Relaxed structures: ZrTiTa2Si2

In ZrTiTa2Si2 at 6 GPa, every Ti atom was replaced by V, Nb or Hf. Each began in the structure of ZrTiTa2Si2, and the atoms and the lattice relaxed at 6 GPa within its symmetry.

ZrVTa2Si2 (Amm2), at 6 GPa, relaxed in r2SCAN (VASP):
{"group": "Amm2", "cell": {"a": 4.406, "b": 3.513, "c": 12.209}, "sites": [["Si", "2a", 0, 0, 0.2445], ["Si", "2b", 0.5, 0, 0.7441], ["Ta", "2a", 0, 0, 0.5979], ["Ta", "2b", 0.5, 0, 0.4108], ["V", "2b", 0.5, 0, 0.0965], ["Zr", "2a", 0, 0, 0.9062]]}

ZrVTa2Si2 (Amm2), at 6 GPa, relaxed in LDA (VASP):
{"group": "Amm2", "cell": {"a": 4.349, "b": 3.448, "c": 12.153}, "sites": [["Si", "2a", 0, 0, 0.7552], ["Si", "2b", 0.5, 0, 0.2563], ["Ta", "2a", 0, 0, 0.4032], ["Ta", "2b", 0.5, 0, 0.5877], ["V", "2b", 0.5, 0, 0.9049], ["Zr", "2a", 0, 0, 0.0927]]}

ZrNbTa2Si2 (Amm2), at 6 GPa, relaxed in r2SCAN (VASP):
{"group": "Amm2", "cell": {"a": 4.551, "b": 3.572, "c": 12.247}, "sites": [["Nb", "2b", 0.5, 0, 0.0977], ["Si", "2a", 0, 0, 0.2452], ["Si", "2b", 0.5, 0, 0.7496], ["Ta", "2a", 0, 0, 0.598], ["Ta", "2b", 0.5, 0, 0.4043], ["Zr", "2a", 0, 0, 0.9051]]}

ZrNbTa2Si2 (Amm2), at 6 GPa, relaxed in LDA (VASP):
{"group": "Amm2", "cell": {"a": 4.474, "b": 3.508, "c": 12.231}, "sites": [["Nb", "2b", 0.5, 0, 0.0959], ["Si", "2a", 0, 0, 0.2456], ["Si", "2b", 0.5, 0, 0.7493], ["Ta", "2a", 0, 0, 0.5966], ["Ta", "2b", 0.5, 0, 0.4065], ["Zr", "2a", 0, 0, 0.906]]}

ZrHfTa2Si2 (Amm2), at 6 GPa, relaxed in r2SCAN (VASP):
{"group": "Amm2", "cell": {"a": 4.578, "b": 3.683, "c": 12.195}, "sites": [["Hf", "2b", 0.5, 0, 0.9043], ["Si", "2a", 0, 0, 0.7537], ["Si", "2b", 0.5, 0, 0.2478], ["Ta", "2a", 0, 0, 0.3971], ["Ta", "2b", 0.5, 0, 0.6015], ["Zr", "2a", 0, 0, 0.0957]]}

ZrHfTa2Si2 (Amm2), at 6 GPa, relaxed in LDA (VASP):
{"group": "Amm2", "cell": {"a": 4.496, "b": 3.636, "c": 12.1}, "sites": [["Hf", "2b", 0.5, 0, 0.095], ["Si", "2a", 0, 0, 0.2466], ["Si", "2b", 0.5, 0, 0.7521], ["Ta", "2a", 0, 0, 0.6011], ["Ta", "2b", 0.5, 0, 0.4004], ["Zr", "2a", 0, 0, 0.9048]]}
